Relaxed structures: MnCu5

A uniaxial stress strained MnCu5 along [001]. Positive strain is tensile. Indices refer to the conventional cell of the ordered crystal (P2/m). On the cubic axes of the simpler crystal in which Mn and Cu aren't told apart, [001] is of the type <111>. The atoms and the rest of the lattice relaxed, so that the only stress is the imposed one.

MnCu5 (P2/m), +0.75% uniaxial strain along [001], spin-polarized, relaxed in PBE (VASP):
{"group": "P2/m", "cell": {"a": 4.472, "b": 2.599, "c": 6.395, "beta": 90.33}, "sites": [["Cu", "1g", 0.5, 0, 0.5], ["Cu", "2m", 0.167, 0, 0.8375], ["Cu", "2n", 0.3347, 0.5, 0.168], ["Mn", "1f", 0, 0.5, 0.5]]}

MnCu5 (P2/m), +1.5% uniaxial strain along [001], spin-polarized, relaxed in PBE (VASP):
{"group": "P2/m", "cell": {"a": 4.465, "b": 2.594, "c": 6.443, "beta": 90.27}, "sites": [["Cu", "1g", 0.5, 0, 0.5], ["Cu", "2m", 0.167, 0, 0.8373], ["Cu", "2n", 0.3346, 0.5, 0.1679], ["Mn", "1f", 0, 0.5, 0.5]]}

MnCu5 (P2/m), +2.25% uniaxial strain along [001], spin-polarized, relaxed in PBE (VASP):
{"group": "P2/m", "cell": {"a": 4.459, "b": 2.589, "c": 6.49, "beta": 90.21}, "sites": [["Cu", "1g", 0.5, 0, 0.5], ["Cu", "2m", 0.1669, 0, 0.8372], ["Cu", "2n", 0.3344, 0.5, 0.1678], ["Mn", "1f", 0, 0.5, 0.5]]}

MnCu5 (P2/m), +2.25% uniaxial strain along [001], other dimensions held, spin-polarized, relaxed in PBE (VASP):
{"group": "P2/m", "cell": {"a": 4.481, "b": 2.604, "c": 6.49, "beta": 90.37}, "sites": [["Cu", "1g", 0.5, 0, 0.5], ["Cu", "2m", 0.1672, 0, 0.8373], ["Cu", "2n", 0.3342, 0.5, 0.1679], ["Mn", "1f", 0, 0.5, 0.5]]}
